Monoclinic In3Ga3Sb2As4 from first principles

This crystal was derived from InGaSb2 (R-3m; itself made from InP by substitution) by relaxing it anew from a structure of space group R3m, then replacing 66.7% of the Sb by As in an ordered pattern.

The geometry is from PBEsol (our DFT code, 420 eV cutoff) under symmetry constraints. Single-point runs followed with the hybrid PBE0 (VASP). Values from the machine-learned potential PET-MAD-S 1.6 follow a separate relaxation.

Computing times, on virtual CPUs of a shared Intel Xeon (Granite Rapids) server
Method | k-points | One run
PBEsol (our DFT code) | 4×4×4 | 3.5 min on 1 CPU
r2SCAN (our DFT code) | 4×4×4 | 2.1 min on 1 CPU
PBE0 (VASP) | 2×2×2 | not given
PET-MAD-S 1.6 | n/a | under 1 s on 1 CPU
One run is the wall time to compute the 12-atom cell from scratch, at fixed geometry with those k-points, plus any analysis of its bands, orbitals and charges, which differs between methods.

data_In3Ga3Sb2As4
_symmetry_space_group_name_H-M 'Cm'
_symmetry_Int_Tables_number 8
_cell_length_a 7.368
_cell_length_b 12.775
_cell_length_c 7.397
_cell_angle_alpha 90
_cell_angle_beta 109.41
_cell_angle_gamma 90
loop_
_atom_site_label
_atom_site_fract_x
_atom_site_fract_y
_atom_site_fract_z
Ga1 0.1723 0.1753 0.9954
Ga2 0.6554 0 0.0101
In1 0.1539 0 0.5106
In2 0.1714 0.325 0.4916
As1 0.0465 0.1688 0.6417
Sb1 0.5476 0 0.6371
Sb2 0.0383 0 0.1126
As2 0.0372 0.3322 0.1111

Method | Band gap (eV) | Formation energy (eV/atom) | Volume per atom (Å³) | Bulk modulus (GPa)
PBEsol | 0.04 | −0.162 | 27.36 | 55
PBE0 | 0.96 | n/a | n/a | n/a
PET-MAD-S 1.6 | n/a | −0.310 | 27.61 | 53

The PBEsol gap is so narrow that the bands may be crossed or inverted.

At 0 K, PBEsol finds no imaginary vibration at the zone centre. Its PBEsol energy of mixing from InGaSb2 and InGaAs2 in the R3m structure is +14 meV/atom.